AlTeS (P21/c)

This crystal was derived from InTeS (P21/c) by replacing In by Al.

How was it computed?
Structure relaxed by r2SCAN in the program VASP. Relaxed separately: PBEsol (VASP), the machine-learned potential PET-OMAD-S and revTPSS (VASP).

Computing times, on virtual CPUs of a shared AMD EPYC server
Method | k-points | One run
r2SCAN (VASP) | 5×6×4 | 3.8 min on 2 CPUs
PBEsol (VASP) | 5×6×4 | 4.1 min on 1 CPU
revTPSS (VASP) | 5×6×4 | 3.6 min on 4 CPUs
HSE06 (VASP) | 3×4×2 | 5.2 min on 16 CPUs
PET-OMAD-S | n/a | under 1 s on 1 CPU
One run is the wall time to compute the 12-atom cell from scratch, at fixed geometry with those k-points, plus any analysis of its bands, orbitals and charges, which differs between methods.

The cell's proportions changed by 23% as it relaxed. The formation energy's elemental references include the S8 molecule. Optical values are for the mean permittivity over polarisations, from direct transitions, broadened by 0.1 eV or more, and lack excitons, local fields and phonons. They have a k-mesh of their own (8×8×6), which can leave them a few per cent off. Free electrons have Gaussian fillings of 0.2 eV here, and an assumed damping of 0.1 eV. In tests on known metals, the reflectance of orange or red light was typically 5 points off, but up to 30 in coloured ones such as copper and gold. A good reflector's index mostly follows from the damping, and can be several times off. In tests on known crystals, the index and extinction at 193 nm were typically 0.1 off, and at times 0.6.

Where are the atoms?
data_AlTeS
_symmetry_space_group_name_H-M 'P21/c'
_symmetry_Int_Tables_number 14
_cell_length_a 6.709
_cell_length_b 4.501
_cell_length_c 9.273
_cell_angle_alpha 90
_cell_angle_beta 90.1
_cell_angle_gamma 90
loop_
_atom_site_label
_atom_site_fract_x
_atom_site_fract_y
_atom_site_fract_z
S1 0.0075 0.7479 0.1251
Al1 0.1171 0.7479 0.3751
Te1 0.493 0.2197 0.1241

What does the calculation predict?
Formation energy (eV/atom): r2SCAN gives −0.728, PBEsol gives −0.650, PET-OMAD-S gives −0.639
Volume per atom (Å³): r2SCAN gives 23.33, PBEsol gives 22.72, PET-OMAD-S gives 22.61, revTPSS gives 22.75
Reflectance at 589 nm (%): r2SCAN gives 78.4, PBEsol gives 82.5
Refractive index at 589 nm: r2SCAN gives 0.71, PBEsol gives 0.43
Extinction coefficient at 193 nm: r2SCAN gives 2.03, PBEsol gives 2.53
Bulk modulus (GPa): PET-OMAD-S gives 51

It has no band gap in r2SCAN.

What is known of its stability?
At 0 K, PET-OMAD-S finds no imaginary vibration in a supercell of 48 atoms.